Relaxed structures: HfZrTi2O8

Films of HfZrTi2O8 with (100) faces were cut to different thicknesses. Each has the bulk's composition, and bare surfaces. The in-plane lattice was held at the bulk's, and all atoms relaxed.

The (100) surface of HfZrTi2O8 (I-4m2), 3.4 Å film, relaxed in PBE (VASP):
12
Lattice="6.8201 0 0 0 6.4169 0 0 0 15.6572" pbc="T T F"
O 0 0.165 6.574
O 3.41 1.451 6.574
Ti 3.41 0.074 7.829
Ti 0 1.534 7.829
O 1.297 2.842 7.829
O 5.524 2.842 7.829
Hf 3.41 2.972 7.829
Zr 0 5.034 7.829
O 2.128 5.173 7.829
O 4.692 5.173 7.829
O 0 0.165 9.083
O 3.41 1.451 9.083

The (100) surface of HfZrTi2O8 (I-4m2), 6.8 Å film, relaxed in PBE (VASP):
24
Lattice="6.8201 0 0 0 6.4169 0 0 0 19.072" pbc="T T F"
O 0 0.093 6.641
O 3.41 1.545 6.597
Ti 3.41 0.091 7.641
Ti 0 1.526 7.71
O 1.296 2.858 7.714
O 5.524 2.858 7.714
O 2.134 5.141 7.653
O 4.686 5.141 7.653
Hf 3.41 3.241 7.892
Zr 0 4.79 7.92
O 3.41 1.214 9.122
O 0 0.378 9.173
O 3.41 3.586 9.899
O 0 4.422 9.95
Hf 0 0.032 11.18
Zr 3.41 1.582 11.152
O 1.276 1.933 11.419
O 5.544 1.933 11.419
Ti 0 3.299 11.431
Ti 3.41 4.735 11.362
O 2.114 6.066 11.358
O 4.706 6.066 11.358
O 3.41 3.301 12.431
O 0 4.753 12.475

The (100) surface of HfZrTi2O8 (I-4m2), 10.2 Å film, relaxed in PBE (VASP):
36
Lattice="6.8201 0 0 0 6.4169 0 0 0 22.4867" pbc="T T F"
O 0 0.157 6.651
O 3.41 1.671 6.663
Ti 3.41 0.14 7.628
O 2.138 5.171 7.587
O 4.682 5.171 7.587
Ti 0 1.58 7.748
O 1.295 2.91 7.775
O 5.525 2.91 7.775
Hf 3.41 3.37 7.85
Zr 0 4.866 7.913
O 0 0.413 9.186
O 3.41 0.918 9.236
O 3.41 3.484 9.885
O 0 4.459 9.945
Zr 3.41 1.444 11.243
O 1.327 1.934 11.243
O 5.493 1.934 11.243
Ti 0 3.165 11.243
Ti 3.41 4.726 11.243
O 2.059 5.92 11.243
O 4.761 5.92 11.243
Hf 0 6.399 11.243
O 0 4.459 12.541
O 3.41 3.484 12.602
O 0 0.413 13.301
O 3.41 0.918 13.251
Hf 3.41 3.37 14.636
Zr 0 4.866 14.574
Ti 0 1.58 14.739
O 1.295 2.91 14.711
O 5.525 2.91 14.711
Ti 3.41 0.14 14.858
O 2.138 5.171 14.9
O 4.682 5.171 14.9
O 0 0.157 15.836
O 3.41 1.671 15.824
